Relaxed structures: Si2CGe

One point defect at a time was put into Si2CGe: Si vacancy (site 3 of 6); Ge vacancy (site 2 of 3). The perfect cell has 36 atoms. Its lattice was held, and the atoms relaxed.

A neutral Si vacancy (site 3 of 6) in Si2CGe (P3m1), 36-atom cell, relaxed in PBEsol (GPAW):
{"group": "P31m", "cell": {"a": 5.85, "c": 18.049}, "sites": [["C", "1a", 0, 0, 0.8413], ["C", "2b", "1/3", "2/3", 0.8411], ["C", "3c", 0, 0.3338, 0.9784], ["C", "3c", 0, 0.3511, 0.5043], ["Ge", "1a", 0, 0, 0.4543], ["Ge", "2b", "1/3", "2/3", 0.3391], ["Ge", "3c", 0, 0.661, 0.1559], ["Ge", "3c", 0, 0.6659, 0.6769], ["Si", "1a", 0, 0, 0.9474], ["Si", "2b", "1/3", "2/3", 0.4742], ["Si", "2b", "1/3", "2/3", 0.9474], ["Si", "3c", 0, 0.3268, 0.084], ["Si", "3c", 0, 0.3326, 0.6079], ["Si", "3c", 0, 0.6673, 0.8109], ["Si", "3c", 0, 0.7557, 0.2891]]}

A neutral Ge vacancy (site 2 of 3) in Si2CGe (P3m1), 36-atom cell, relaxed in PBEsol (GPAW):
35
Lattice="0 5.8501 0 -5.0663 -2.9251 0 0 0 18.0492" pbc="T T T"
Si -3.391 0.155 1.572
Si -4.902 2.8 1.603
Si -1.88 2.8 1.603
Ge -0.008 1.927 2.731
Ge -1.708 4.852 2.731
Ge -3.391 1.9 3.226
Si -4.793 -0.956 5.14
Si -1.989 -0.956 5.14
Ge -4.972 1.252 6.123
Ge -1.81 1.252 6.123
Si -3.391 3.201 6.139
Si -1.685 0.897 8.544
Si -3.391 3.768 8.508
Si -0.031 3.822 8.544
C -3.391 -0.1 9.08
C -1.702 2.838 9.157
C -0.013 5.763 9.157
Si -3.391 -0.09 10.993
Si -1.705 2.854 11.052
Si -0.011 5.779 11.052
Ge -3.391 1.852 12.267
Ge -0.004 1.887 12.273
Ge -1.712 4.812 12.273
Si -3.391 1.895 14.699
Si -0.011 1.902 14.699
Si -1.705 4.827 14.699
C -1.696 0.926 15.244
C -3.391 3.854 15.242
C -0.02 3.851 15.244
Si -1.695 0.932 17.169
Si -3.391 3.867 17.169
Si -0.021 3.857 17.169
C -3.391 -0.024 17.712
C -1.711 2.88 17.734
C -0.005 5.805 17.734
